Relaxed structures: Zr2Ti3CrN6

One point defect at a time was put into Zr2Ti3CrN6: N vacancy (site 3 of 6); N vacancy (site 5 of 6); Ti vacancy (site 3 of 3). The perfect cell has 24 atoms. Its lattice was held, and the atoms relaxed.

Zr2Ti3CrN6 (Amm2), spin-polarized, relaxed in PBEsol:
{"group": "Amm2", "cell": {"a": 4.347, "b": 4.348, "c": 12.924}, "sites": [["Cr", "2a", 0, 0, 0.327], ["N", "2a", 0, 0, 0.1714], ["N", "2a", 0, 0, 0.4993], ["N", "2a", 0, 0, 0.8295], ["N", "2b", 0.5, 0, 0.0003], ["N", "2b", 0.5, 0, 0.3293], ["N", "2b", 0.5, 0, 0.67], ["Ti", "2a", 0, 0, 0.6757], ["Ti", "2b", 0.5, 0, 0.1744], ["Ti", "2b", 0.5, 0, 0.8274], ["Zr", "2a", 0, 0, 0.9972], ["Zr", "2b", 0.5, 0, 0.4982]]}

A neutral N vacancy (site 3 of 6) in Zr2Ti3CrN6 (Amm2), 24-atom cell, spin-polarized, relaxed in PBEsol:
23
Lattice="-4.3471 4.3484 0 4.3471 4.3484 0 0 -2.1742 -6.462" pbc="T T T"
N 0.001 -0.001 -6.455
Zr 2.174 0.02 -6.453
N 2.174 2.173 -6.453
N -0.001 4.348 -6.455
Zr 0.013 2.174 -6.43
Zr 4.334 2.174 -6.43
Zr 2.174 4.329 -6.441
N -0.009 2.174 -4.256
N -2.174 4.328 -4.284
N 0.009 6.522 -4.256
Cr -0.003 0.001 -4.227
Ti -2.174 2.161 -4.163
Ti 2.174 2.18 -4.245
Cr 0.003 4.349 -4.227
N 2.174 4.358 -4.245
Ti -0.015 2.179 -2.259
Ti -2.174 4.358 -2.327
Ti 0.015 6.527 -2.259
N 0.011 0.001 -2.22
N -2.174 2.187 -2.183
N 2.174 2.165 -2.208
N -0.011 4.35 -2.22
Ti 2.174 4.343 -2.23

A neutral N vacancy (site 5 of 6) in Zr2Ti3CrN6 (Amm2), 24-atom cell, spin-polarized, relaxed in PBEsol:
23
Lattice="-4.3471 4.3484 0 4.3471 4.3484 0 0 -2.1742 -6.462" pbc="T T T"
Zr 0 2.172 -6.367
Zr -2.172 4.347 -6.449
Zr 2.172 4.347 -6.449
Zr 0 6.521 -6.392
Cr 0 0.002 -4.255
Cr 0 4.351 -4.338
Ti -2.169 2.176 -4.229
N 0 2.204 -4.234
Ti 2.169 2.176 -4.229
N -2.153 4.349 -4.242
N 2.153 4.349 -4.242
N 0 6.502 -4.228
Ti 0 2.058 -2.253
N 0 -0.001 -2.227
N -2.171 2.174 -2.199
N 2.171 2.174 -2.199
Ti -2.286 4.348 -2.241
Ti 2.286 4.348 -2.241
Ti 0 6.637 -2.247
N 0 2.181 -0.018
N -2.167 4.347 -0.007
N 2.167 4.347 -0.007
N 0 6.512 -0.035

A neutral Ti vacancy (site 3 of 3) in Zr2Ti3CrN6 (Amm2), 24-atom cell, spin-polarized, relaxed in PBEsol:
23
Lattice="-4.3471 4.3484 0 4.3471 4.3484 0 0 -2.1742 -6.462" pbc="T T T"
N 0 -0.003 -6.458
Zr 2.174 0.016 -6.455
N -2.174 2.166 -6.451
N 0 4.346 -6.458
N 2.174 2.172 -6.29
N 0.002 2.178 -4.264
N -2.174 4.334 -4.251
N 2.174 4.359 -4.317
N -0.002 6.526 -4.264
Cr -0.047 0.002 -4.164
Ti -2.174 2.028 -4.202
Ti 2.174 2.354 -4.179
Cr 0.047 4.35 -4.164
Ti 0.006 2.172 -2.262
Ti -2.174 4.357 -2.307
Ti -0.006 6.521 -2.262
N 0.083 0 -2.214
N 2.174 2.076 -2.197
N -2.174 2.261 -2.249
N -0.083 4.348 -2.214
Zr -2.174 2.148 -0.105
Zr 0.016 4.345 -0.013
Zr 4.331 4.345 -0.013
